Relaxed structures: BaPtZn3

In BaPtZn3, one Zn atom in 15 (5-fold site) was replaced by Ag or In. All runs used one cell of 25 atoms, in which the atoms and the lattice relaxed.

BaPtZn3 (I4mm), relaxed in r2SCAN:
{"group": "I4mm", "cell": {"a": 4.461, "c": 10.717}, "sites": [["Ba", "2a", 0, 0, 0.9985], ["Pt", "2a", 0, 0, 0.3805], ["Zn", "2a", 0, 0, 0.6213], ["Zn", "4b", 0, 0.5, 0.2556]]}

BaPtZn3 (I4mm), relaxed in PBEsol:
{"group": "I4mm", "cell": {"a": 4.381, "c": 10.746}, "sites": [["Ba", "2a", 0, 0, 0.9982], ["Pt", "2a", 0, 0, 0.3826], ["Zn", "2a", 0, 0, 0.6205], ["Zn", "4b", 0, 0.5, 0.2551]]}

BaPtZn3 (I4mm), relaxed in r2SCAN+SOC:
{"group": "I4mm", "cell": {"a": 4.477, "c": 10.64}, "sites": [["Ba", "2a", 0, 0, 0.9992], ["Pt", "2a", 0, 0, 0.3788], ["Zn", "2a", 0, 0, 0.6201], ["Zn", "4b", 0, 0.5, 0.2566]]}

BaPtZn3 (I4mm), relaxed in HSE06:
{"group": "I4mm", "cell": {"a": 4.532, "c": 10.775}, "sites": [["Ba", "2a", 0, 0, 0.9991], ["Pt", "2a", 0, 0, 0.3784], ["Zn", "2a", 0, 0, 0.6166], ["Zn", "4b", 0, 0.5, 0.2587]]}

Ag substituting for Zn (5-fold site) in BaPtZn3 (I4mm), 1 in 15, relaxed in r2SCAN:
{"group": "I4", "cell": {"a": 10.004, "c": 10.75}, "sites": [["Ag", "2a", 0, 0, 0.9639], ["Ba", "2a", 0, 0, 0.6046], ["Ba", "8c", 0.0957, 0.2944, 0.0998], ["Pt", "2a", 0, 0, 0.2384], ["Pt", "8c", 0.097, 0.3002, 0.7194], ["Zn", "4b", 0, 0.5, 0.3439], ["Zn", "8c", 0.0959, 0.2999, 0.4814], ["Zn", "8c", 0.1047, 0.7953, 0.3465], ["Zn", "8c", 0.1076, 0.7902, 0.8399]]}

Ag substituting for Zn (5-fold site) in BaPtZn3 (I4mm), 1 in 15, relaxed in PBEsol:
{"group": "I4", "cell": {"a": 9.786, "c": 10.847}, "sites": [["Ag", "2a", 0, 0, 0.9599], ["Ba", "2a", 0, 0, 0.6111], ["Ba", "8c", 0.0964, 0.2957, 0.0993], ["Pt", "2a", 0, 0, 0.2189], ["Pt", "8c", 0.1013, 0.3018, 0.7192], ["Zn", "4b", 0, 0.5, 0.3457], ["Zn", "8c", 0.0948, 0.2977, 0.4842], ["Zn", "8c", 0.1012, 0.803, 0.3468], ["Zn", "8c", 0.1065, 0.7865, 0.841]]}

Ag substituting for Zn (5-fold site) in BaPtZn3 (I4mm), 1 in 15, relaxed in r2SCAN+SOC:
{"group": "I4", "cell": {"a": 10.06, "c": 10.632}, "sites": [["Ag", "2a", 0, 0, 0.9672], ["Ba", "2a", 0, 0, 0.6017], ["Ba", "8c", 0.0957, 0.2943, 0.1], ["Pt", "2a", 0, 0, 0.2458], ["Pt", "8c", 0.0958, 0.2996, 0.7203], ["Zn", "4b", 0, 0.5, 0.3427], ["Zn", "8c", 0.0965, 0.3008, 0.4811], ["Zn", "8c", 0.1055, 0.7932, 0.3454], ["Zn", "8c", 0.1074, 0.7921, 0.8391]]}

Ag substituting for Zn (5-fold site) in BaPtZn3 (I4mm), 1 in 15, relaxed in HSE06:
{"group": "I4", "cell": {"a": 10.375, "c": 10.411}, "sites": [["Ag", "2a", 0, 0, 0.9795], ["Ba", "2a", 0, 0, 0.5939], ["Ba", "8c", 0.0971, 0.2962, 0.0996], ["Pt", "2a", 0, 0, 0.2619], ["Pt", "8c", 0.0939, 0.2995, 0.725], ["Zn", "4b", 0, 0.5, 0.3391], ["Zn", "8c", 0.099, 0.3016, 0.4817], ["Zn", "8c", 0.1048, 0.7997, 0.8359], ["Zn", "8c", 0.1055, 0.7909, 0.3403]]}

In substituting for Zn (5-fold site) in BaPtZn3 (I4mm), 1 in 15, relaxed in r2SCAN:
{"group": "I4", "cell": {"a": 10.078, "c": 10.697}, "sites": [["Ba", "2a", 0, 0, 0.6121], ["Ba", "8c", 0.0949, 0.3006, 0.099], ["In", "2a", 0, 0, 0.9649], ["Pt", "2a", 0, 0, 0.2254], ["Pt", "8c", 0.1004, 0.3015, 0.7216], ["Zn", "4b", 0, 0.5, 0.3437], ["Zn", "8c", 0.0937, 0.2955, 0.4822], ["Zn", "8c", 0.1038, 0.8023, 0.3451], ["Zn", "8c", 0.1101, 0.7808, 0.8404]]}

In substituting for Zn (5-fold site) in BaPtZn3 (I4mm), 1 in 15, relaxed in PBEsol:
{"group": "I4", "cell": {"a": 9.878, "c": 10.763}, "sites": [["Ba", "2a", 0, 0, 0.6147], ["Ba", "8c", 0.0953, 0.3007, 0.0996], ["In", "2a", 0, 0, 0.9623], ["Pt", "2a", 0, 0, 0.2183], ["Pt", "8c", 0.1018, 0.3018, 0.7198], ["Zn", "4b", 0, 0.5, 0.3452], ["Zn", "8c", 0.0933, 0.2949, 0.4835], ["Zn", "8c", 0.1022, 0.8042, 0.3457], ["Zn", "8c", 0.1099, 0.7789, 0.8407]]}

In substituting for Zn (5-fold site) in BaPtZn3 (I4mm), 1 in 15, relaxed in r2SCAN+SOC:
{"group": "I4", "cell": {"a": 10.137, "c": 10.573}, "sites": [["Ba", "2a", 0, 0, 0.6108], ["Ba", "8c", 0.0948, 0.3008, 0.0986], ["In", "2a", 0, 0, 0.9676], ["Pt", "2a", 0, 0, 0.2296], ["Pt", "8c", 0.0997, 0.3012, 0.7231], ["Zn", "4b", 0, 0.5, 0.3425], ["Zn", "8c", 0.0943, 0.2958, 0.4823], ["Zn", "8c", 0.1043, 0.8013, 0.3438], ["Zn", "8c", 0.11, 0.7822, 0.8397]]}
